Relaxed structures: ZnCd3O4

One point defect at a time was put into ZnCd3O4: Cd vacancy; Zn vacancy; O vacancy. The perfect cell has 32 atoms. Its lattice was held, and the atoms relaxed.

A neutral Cd vacancy in ZnCd3O4 (P-43m), 32-atom cell, spin-polarized, relaxed in PBE:
{"group": "I-42m", "cell": {"a": 9.998, "c": 9.998}, "sites": [["Cd", "2b", 0, 0, 0.5], ["Cd", "4c", 0, 0.5, 0], ["Cd", "16j", 0.0018, 0.2469, 0.2414], ["O", "8i", 0.1309, 0.1309, 0.3801], ["O", "8i", 0.1479, 0.1479, 0.8789], ["O", "16j", 0.1295, 0.3624, 0.6166], ["Zn", "8i", 0.2455, 0.2455, 0.5011]]}

A neutral Zn vacancy in ZnCd3O4 (P-43m), 32-atom cell, spin-polarized, relaxed in PBE:
{"group": "I-43m", "cell": {"a": 9.998}, "sites": [["Cd", "24g", 0.0052, 0.2512, 0.2512], ["O", "8c", 0.1445, 0.1445, 0.8555], ["O", "24g", 0.1141, 0.3851, 0.6149], ["Zn", "6b", 0, 0, 0.5]]}

A neutral O vacancy in ZnCd3O4 (P-43m), 32-atom cell, relaxed in PBE:
{"group": "R3m", "cell": {"a": 14.14, "c": 8.659}, "sites": [["Cd", "9b", 0.0841, 0.1683, 0.4108], ["Cd", "9b", 0.1432, 0.0716, 0.083], ["Cd", "18c", 0.0019, 0.2534, 0.7542], ["O", "9b", 0.0783, 0.1565, 0.6717], ["O", "9b", 0.1682, 0.3364, 0.318], ["O", "9b", 0.1805, 0.0903, 0.3406], ["O", "18c", 0.0087, 0.248, 0.0107], ["Zn", "3a", 0, 0, 0.7034], ["Zn", "9b", 0.0015, 0.5007, 0.7509]]}
